Relaxed structures: ScAl3N4

The Al and Sc atoms of ScAl3N4 were arranged in different patterns on the sites that they share. All patterns used one cell of 16 atoms with 8 of these sites, and the atoms and the lattice relaxed.

ScAl3N4 (Amm2), Amm2 order, relaxed in r2SCAN (VASP):
{"group": "Amm2", "cell": {"a": 3.174, "b": 6.389, "c": 9.013}, "sites": [["Al", "2b", 0.5, 0, 0.5018], ["Al", "4d", 0, 0.2472, 0.7496], ["N", "2a", 0, 0, 0.3745], ["N", "2a", 0, 0, 0.8608], ["N", "4e", 0.5, 0.2361, 0.6318], ["Sc", "2b", 0.5, 0, 0.0001]]}

ScAl3N4 (Amm2), Amm2 order, relaxed in PBEsol (VASP):
{"group": "Amm2", "cell": {"a": 3.174, "b": 6.388, "c": 9.008}, "sites": [["Al", "2b", 0.5, 0, 0.5015], ["Al", "4d", 0, 0.2477, 0.7497], ["N", "2a", 0, 0, 0.3743], ["N", "2a", 0, 0, 0.862], ["N", "4e", 0.5, 0.237, 0.6313], ["Sc", "2b", 0.5, 0, 0.0002]]}

ScAl3N4 (P-43m), relaxed in r2SCAN (VASP):
{"group": "P-43m", "cell": {"a": 4.5}, "sites": [["Al", "3d", 0, 0, 0.5], ["N", "4e", 0.2362, 0.2362, 0.2362], ["Sc", "1b", 0.5, 0.5, 0.5]]}
